Relaxed structures: TaWMo2P4

Biaxial strain was applied to TaWMo2P4 in the (001) plane. Positive strain is tensile. Indices refer to the conventional cell of the ordered crystal (Amm2). The atoms and the rest of the lattice relaxed, so that the only stress is the imposed one.

TaWMo2P4 (Amm2), -1% biaxial strain in the (001) plane, relaxed in r2SCAN (VASP):
{"group": "Amm2", "cell": {"a": 3.22, "b": 6.373, "c": 11.386}, "sites": [["Mo", "2a", 0, 0, 0.5], ["Mo", "2b", 0.5, 0, 0.749], ["P", "4d", 0, 0.2452, 0.8353], ["P", "4e", 0.5, 0.2484, 0.5821], ["Ta", "2b", 0.5, 0, 0.2483], ["W", "2a", 0, 0, 0.0013]]}

TaWMo2P4 (Amm2), -1% biaxial strain in the (001) plane, relaxed in PBEsol (VASP):
{"group": "Amm2", "cell": {"a": 3.192, "b": 6.368, "c": 11.291}, "sites": [["Mo", "2a", 0, 0, 0.4996], ["Mo", "2b", 0.5, 0, 0.7491], ["P", "4d", 0, 0.2453, 0.8352], ["P", "4e", 0.5, 0.2475, 0.5824], ["Ta", "2b", 0.5, 0, 0.2484], ["W", "2a", 0, 0, 0.0011]]}

TaWMo2P4 (Amm2), +1% biaxial strain in the (001) plane, relaxed in r2SCAN (VASP):
{"group": "Amm2", "cell": {"a": 3.285, "b": 6.502, "c": 11.203}, "sites": [["Mo", "2a", 0, 0, 0.5009], ["Mo", "2b", 0.5, 0, 0.7496], ["P", "4d", 0, 0.2453, 0.8343], ["P", "4e", 0.5, 0.2489, 0.5814], ["Ta", "2b", 0.5, 0, 0.2494], ["W", "2a", 0, 0, 0.0019]]}

TaWMo2P4 (Amm2), +1% biaxial strain in the (001) plane, relaxed in PBEsol (VASP):
{"group": "Amm2", "cell": {"a": 3.257, "b": 6.497, "c": 11.097}, "sites": [["Mo", "2a", 0, 0, 0.5007], ["Mo", "2b", 0.5, 0, 0.7498], ["P", "4d", 0, 0.2453, 0.8341], ["P", "4e", 0.5, 0.248, 0.5816], ["Ta", "2b", 0.5, 0, 0.2497], ["W", "2a", 0, 0, 0.0018]]}

TaWMo2P4 (Amm2), +2% biaxial strain in the (001) plane, relaxed in r2SCAN (VASP):
{"group": "Amm2", "cell": {"a": 3.318, "b": 6.566, "c": 11.118}, "sites": [["Mo", "2a", 0, 0, 0.5013], ["Mo", "2b", 0.5, 0, 0.7499], ["P", "4d", 0, 0.2453, 0.8339], ["P", "4e", 0.5, 0.2491, 0.5812], ["Ta", "2b", 0.5, 0, 0.25], ["W", "2a", 0, 0, 0.0021]]}

TaWMo2P4 (Amm2), +2% biaxial strain in the (001) plane, relaxed in PBEsol (VASP):
{"group": "Amm2", "cell": {"a": 3.289, "b": 6.561, "c": 11.008}, "sites": [["Mo", "2a", 0, 0, 0.5012], ["Mo", "2b", 0.5, 0, 0.7501], ["P", "4d", 0, 0.2453, 0.8336], ["P", "4e", 0.5, 0.2482, 0.5812], ["Ta", "2b", 0.5, 0, 0.2503], ["W", "2a", 0, 0, 0.0021]]}

TaWMo2P4 (Amm2), +2% biaxial strain in the (001) plane, other dimensions held, relaxed in r2SCAN (VASP):
{"group": "Amm2", "cell": {"a": 3.318, "b": 6.566, "c": 11.292}, "sites": [["Mo", "2a", 0, 0, 0.5011], ["Mo", "2b", 0.5, 0, 0.7495], ["P", "4d", 0, 0.2452, 0.8343], ["P", "4e", 0.5, 0.2493, 0.5814], ["Ta", "2b", 0.5, 0, 0.2494], ["W", "2a", 0, 0, 0.0019]]}

TaWMo2P4 (Amm2), +2% biaxial strain in the (001) plane, other dimensions held, relaxed in PBEsol (VASP):
{"group": "Amm2", "cell": {"a": 3.289, "b": 6.561, "c": 11.191}, "sites": [["Mo", "2a", 0, 0, 0.5009], ["Mo", "2b", 0.5, 0, 0.7497], ["P", "4d", 0, 0.2452, 0.8341], ["P", "4e", 0.5, 0.2483, 0.5815], ["Ta", "2b", 0.5, 0, 0.2496], ["W", "2a", 0, 0, 0.0018]]}
